Cubic NbRu2 from first principles

The starting structure is that of TaCo2 (Fd-3m), with Ta replaced by Nb and Co replaced by Ru.

We optimised the atoms and lattice with plane-wave PBE in GPAW, keeping the symmetry. For comparison we relaxed it with the machine-learned potential PET-MAD-S 1.6.

Computing times, on virtual CPUs of a shared server
Method | k-points | One run
PBE (GPAW) | 9×9×9 | 3 min on 2 CPUs
rSCAN (VASP) | 9×9×9 | not given
PET-MAD-S 1.6 | n/a | under 1 s on 1 CPU
One run is the wall time to compute the 6-atom cell from scratch, at fixed geometry with those k-points, plus any analysis of its bands, orbitals and charges, which differs between methods.

A machine-learned potential finds that this structure, once disturbed, distorts and gains at least 48 meV per atom. The density of states is a broadened average over interpolated bands, and can be 20% or more from the value at the Fermi level itself.

The crystal is cubic, Fd-3m (No. 227, origin choice 1), with a = 7.203 Å. Its sites are Nb 8a (0, 0, 0); Ru 16d (0.125, 0.125, 0.625).

Property | PBE | PET-MAD-S 1.6
Formation energy (eV/atom) | −0.036 | −0.064
Volume per atom (Å³) | 15.57 | 15.37
Bulk modulus (GPa) | n/a | 249
Density of states at E_F (states/eV per atom) | 1.25 | n/a

It has no band gap in PBE, and the states at the Fermi level are mainly Ru d and Nb d.

At 0 K, PET-MAD-S 1.6 finds it unstable, with imaginary vibration at the zone centre (down to 100i cm⁻¹).